Crystal record: GdTlSeTe (R3m)

GdTlSeTe was modelled from ErTlSeTe (R3m; itself made from TbTlSe2 by substitution) by replacing Er by Gd.

How was it computed?
The DFT code relaxed the cell in PBE, with the DFT code's soft PAW datasets, plane waves to 420 eV, Gaussian smearing of 0.1 eV. That geometry also served for r2SCAN. A copy was also relaxed with the machine-learned potential MACE-MPA-0.

Computing times, on virtual CPUs of a shared Intel Xeon (Granite Rapids) server
Method | k-points | One run
PBE | 10×10×10 | 72 s on 8 CPUs
r2SCAN | 10×10×10 | 5.9 min on 2 CPUs
MACE-MPA-0 | n/a | under 1 s on 1 CPU
One run is the wall time to compute the 4-atom cell from scratch, at fixed geometry with those k-points, plus any analysis of its bands, orbitals and charges, which differs between methods.

Spin-orbit coupling is left out of the properties listed below, though the crystal holds Te and Tl. PBE: Without U the 4f levels lie too near the Fermi level. r2SCAN: Without U the 4f levels lie too near the Fermi level. Bulk GdTlSeTe was computed with parallel spins. At its relaxed geometry under PBE, the lower of two antiparallel starts ends within 15 meV per magnetic atom, so the true order is left open.

Where are the atoms?
The crystal is trigonal (R3m). Its primitive cell in POSCAR format:
GdTlSeTe
1.0
2.1838 3.7824 0
-2.1838 3.7824 0
0 -2.5216 7.9845
Se Te Gd Tl
1 1 1 1
Direct
0.7339 0.7339 0.2018
0.2614 0.2614 0.7841
0.006 0.006 0.018
0.4987 0.4987 0.4961

Gd has 3 Se at 2.92 and 3 Te at 3.14 Å; Tl has 3 Se at 3.45 and 3 Te at 3.41 Å.

What does the calculation predict?
Property | Method and value
Band gap (eV) | PBE gives 0.25, r2SCAN gives 1.08
Formation energy (eV/atom) | PBE gives −1.235, MACE-MPA-0 gives −1.248
Spin moment per atom (μB) | PBE gives 1.75, r2SCAN gives 1.75
Volume per atom (Å³) | PBE gives 32.98, MACE-MPA-0 gives 33.17
Bulk modulus (GPa) | MACE-MPA-0 gives 30

The PBE gap is so narrow that the bands may be crossed or inverted.

What is known of its stability?
At 0 K, MACE-MPA-0 finds no imaginary vibration in a supercell of 16 atoms.